CdAgBi (P63mc)

This crystal was derived from CaAgBi (P63mc) by replacing Ca by Sr, then replacing Sr by Cd.

How was it computed?
The geometry is from PBEsol (our DFT code, 420 eV cutoff) under symmetry constraints. Values from the hybrid HSE06 (our DFT code), the machine-learned potential SevenNet-0 and r2SCAN (our DFT code) follow a separate relaxation.

Computing times, on virtual CPUs of a shared AMD EPYC server
Method | k-points | One run
PBEsol (our DFT code) | 9×9×5 | 36 s on 1 CPU
r2SCAN (our DFT code) | 9×9×5 | 42 s on 1 CPU
mBEEF (VASP) | 9×9×5 | not given
HSE06 (our DFT code) | 9×9×5 | 55 s on 8 CPUs
SevenNet-0 | n/a | under 1 s on 1 CPU
One run is the wall time to compute the 6-atom cell from scratch, at fixed geometry with those k-points, plus any analysis of its bands, orbitals and charges, which differs between methods.

HSE06 tends to make a metal's bands too wide and its moments too large, so a GGA is often nearer to measurement. The density of states is a broadened average over interpolated bands, and can be 20% or more from the value at the Fermi level itself.

Where are the atoms?
The crystal is hexagonal (P63mc). Its primitive cell in extended XYZ format, in Å:
6
Lattice="4.5489 0 0 -2.2744 3.9394 0 0 0 8.2965" pbc="T T T"
Cd 0 0 0.164
Cd 0 0 4.312
Ag 0 2.626 1.241
Ag 2.274 1.313 5.389
Bi 0 2.626 6.632
Bi 2.274 1.313 2.484

What does the calculation predict?
Property | PBEsol | HSE06 | SevenNet-0 | r2SCAN
Formation energy (eV/atom) | 0.097 | 0.071 | 0.033 | 0.097
Volume per atom (Å³) | 24.78 | 25.69 | 26.48 | 25.58
Bulk modulus (GPa) | 61 | n/a | n/a | 57
Density of states at E_F (states/eV per atom) | 0.39 | 0.31 | n/a | 0.36
Shear modulus (GPa) | 8 | n/a | n/a | 6
Highest phonon at Γ (cm⁻¹) | 127 | 111 | 100 | 115

It has no band gap in PBEsol. It has none in HSE06 either.

What is known of its stability?
At 0 K, PBEsol finds no imaginary vibration at the zone centre, though HSE06 finds almost no stiffness against one strain. In PBEsol it is unstable against its elements.